Computed properties of AuFeIBr3 (P1)

AuFeIBr3 was derived from AgFeClBr3 (P1) by replacing Ag by Au, then replacing Cl by I.

How was it computed?
HSE06+D3: hybrid DFT (VASP), gave the structure
r2SCAN+D3(BJ): meta-GGA DFT (VASP), relaxed for itself

Computing times, on virtual CPUs of a shared AMD EPYC server
Method | k-points | One run
HSE06+D3 (VASP) | 2×2×2 | 17 min on 16 CPUs
r2SCAN+D3(BJ) (VASP) | 4×4×3 | 10 min on 16 CPUs
r2SCANh (VASP) | 2×2×2 | 7.9 min on 16 CPUs
One run is the wall time to compute the 12-atom cell from scratch, at fixed geometry with those k-points, plus any analysis of its bands, orbitals and charges, which differs between methods. Semilocal runs correct the energies, forces and stresses of HSE06+D3 (VASP) for a coarse k-mesh, and a single run's time leaves them out.

A machine-learned potential finds that this structure, once disturbed, distorts and gains at least 17 meV per atom. Spin-orbit coupling is left out of the properties listed below, though the crystal holds I. The formation energy's elemental references include the Br2 molecule and the I2 molecule. HSE06+D3 (VASP): In tests on layered crystals, this functional mostly had a layer's own lattice within 1%, but put the layers 2 to 3% too far apart. The HSE06+D3 k-mesh is coarse, which can put its gap about 0.1 eV off. Bulk AuFeIBr3 was computed with one antiparallel order, which can lower its symmetry. At its relaxed geometry under rev-vdW-DF2, the parallel order ends about 45 meV per magnetic atom higher, and no other order was tried.

Where are the atoms?
The crystal is triclinic (P1). Its primitive cell in extended XYZ format, in Å:
12
Lattice="-2.9255 -3.2077 -5.8818 -2.9954 -3.0756 5.7297 -5.8746 6.207 0.005" pbc="T T T"
I -4.349 -1.459 1.599
I -7.252 1.577 -4.204
Fe -5.879 -3.151 -2.876
Fe -5.856 3.094 -2.798
Br -4.423 -4.358 -1.336
Br -7.541 1.41 1.658
Br -7.377 4.313 -1.332
Br -4.4 1.888 -1.257
Br -4.568 -1.759 -4.15
Br -7.4 -1.932 -1.41
Au -2.995 -3.065 4.577
Au -5.898 -0.027 -1.227

What is known of its stability?
At 0 K, the machine-learned potential SevenNet-l3i5+D3(BJ) finds no imaginary vibration in a supercell of 24 atoms.

What does the calculation predict?
Property | Method and value
Band gap (eV) | HSE06+D3 gives 1.82, r2SCAN+D3(BJ) gives 0.67
Formation energy (eV/atom) | r2SCAN+D3(BJ) gives −0.588
Volume per atom (Å³) | HSE06+D3 gives 35.64, r2SCAN+D3(BJ) gives 32.00

In HSE06+D3 the gap is indirect; the valence edge is mainly I p, Au d and Br p; the conduction edge is mainly Fe d. r2SCAN-L in the program VASP has no result, as it failed a test of convergence. PBEsol+DMFT in the program w2dynamics has no result, as it moved more charge than its fixed density allows.